Trigonal Ga2Al4SbAs5 from first principles

Ga2Al4SbAs5 was built from Ga2Al4PAs5 (P3m1; itself made from AlAs by substitution) by replacing P by Sb.

Structure relaxed by PBEsol in the program VASP. Also run on that structure: the hybrid HSE06 (VASP) and r2SCAN (GPAW). Relaxed separately: the machine-learned potential PET-OMat-S.

Computing times, on virtual CPUs of a shared server
Method | k-points | One run
PBEsol (VASP) | 7×7×1 | not given
r2SCAN (GPAW) | 7×7×1 | 4.9 min on 4 CPUs
HSE06 (VASP) | 4×4×1 | not given
PET-OMat-S | n/a | under 1 s on 1 CPU
One run is the wall time to compute the 12-atom cell from scratch, at fixed geometry with those k-points, plus any analysis of its bands, orbitals and charges, which differs between methods.

Trigonal, P3m1 (No. 156), with a = 4.058 Å, c = 20.091 Å
Al 1b (1/3, 2/3, 0.1649), 1b (1/3, 2/3, 0.4903), 1a (0, 0, 0.6771), 1b (1/3, 2/3, 0.8395)
Sb 1b (1/3, 2/3, 0.6229)
Ga 1a (0, 0, 0.0027), 1a (0, 0, 0.3281)
As 1a (0, 0, 0.1254), 1b (1/3, 2/3, 0.2881), 1a (0, 0, 0.4511), 1a (0, 0, 0.7996), 1b (1/3, 2/3, 0.9625)

Ga has 4 As at 2.46 to 2.48 Å.

At 0 K, PET-OMat-S finds no imaginary vibration in a supercell of 48 atoms.

Property | Method and value
Band gap (eV) | PBEsol gives 0.00, HSE06 gives 0.74, r2SCAN gives 0.32
Formation energy (eV/atom) | PBEsol gives −0.307, PET-OMat-S gives −0.351
Volume per atom (Å³) | PBEsol gives 23.88, PET-OMat-S gives 24.70
Bulk modulus (GPa) | PBEsol gives 65, PET-OMat-S gives 60
Harmonic-mean electron mass (m_e) | r2SCAN gives 0.106
Harmonic-mean hole mass (m_e) | r2SCAN gives 0.27

It has no band gap in PBEsol.